Relaxed structures: PdNiSn2

A uniaxial stress strained PdNiSn2 along [010]. Positive strain is tensile. Indices refer to the conventional cell of the ordered crystal (Pmc21). The atoms and the rest of the lattice relaxed, so that the only stress is the imposed one.

PdNiSn2 (Pmc21), relaxed in PBEsol (VASP):
{"group": "Pmc2_1", "cell": {"a": 3.844, "b": 6.217, "c": 5.923}, "sites": [["Ni", "2b", 0.5, 0.0583, 0.488], ["Pd", "2a", 0, 0.4338, 0.5083], ["Sn", "2a", 0, 0.1368, 0.1932], ["Sn", "2b", 0.5, 0.329, 0.8106]]}

PdNiSn2 (Pmc21), -3% uniaxial strain along [010], relaxed in PBEsol (VASP):
{"group": "Pmc2_1", "cell": {"a": 3.859, "b": 6.033, "c": 6.033}, "sites": [["Ni", "2b", 0.5, 0.064, 0.4862], ["Pd", "2a", 0, 0.4285, 0.5109], ["Sn", "2a", 0, 0.1328, 0.1899], ["Sn", "2b", 0.5, 0.3336, 0.813]]}

PdNiSn2 (Pmc21), -1.5% uniaxial strain along [010], relaxed in PBEsol (VASP):
{"group": "Pmc2_1", "cell": {"a": 3.858, "b": 6.126, "c": 5.966}, "sites": [["Ni", "2b", 0.5, 0.0611, 0.487], ["Pd", "2a", 0, 0.4314, 0.5096], ["Sn", "2a", 0, 0.1346, 0.1914], ["Sn", "2b", 0.5, 0.3315, 0.8119]]}

PdNiSn2 (Pmc21), +1.5% uniaxial strain along [010], relaxed in PBEsol (VASP):
{"group": "Pmc2_1", "cell": {"a": 3.827, "b": 6.313, "c": 5.889}, "sites": [["Ni", "2b", 0.5, 0.0558, 0.4889], ["Pd", "2a", 0, 0.4368, 0.5069], ["Sn", "2a", 0, 0.1391, 0.1953], ["Sn", "2b", 0.5, 0.3264, 0.8089]]}

PdNiSn2 (Pmc21), +3% uniaxial strain along [010], relaxed in PBEsol (VASP):
{"group": "Pmc2_1", "cell": {"a": 3.813, "b": 6.406, "c": 5.857}, "sites": [["Ni", "2b", 0.5, 0.0531, 0.4898], ["Pd", "2a", 0, 0.4403, 0.5056], ["Sn", "2a", 0, 0.1414, 0.1977], ["Sn", "2b", 0.5, 0.3237, 0.807]]}

PdNiSn2 (Pmc21), +3% uniaxial strain along [010], other dimensions held, relaxed in PBEsol (VASP):
{"group": "Pmc2_1", "cell": {"a": 3.845, "b": 6.406, "c": 5.92}, "sites": [["Ni", "2b", 0.5, 0.0523, 0.4904], ["Pd", "2a", 0, 0.4403, 0.5055], ["Sn", "2a", 0, 0.141, 0.1983], ["Sn", "2b", 0.5, 0.325, 0.8059]]}
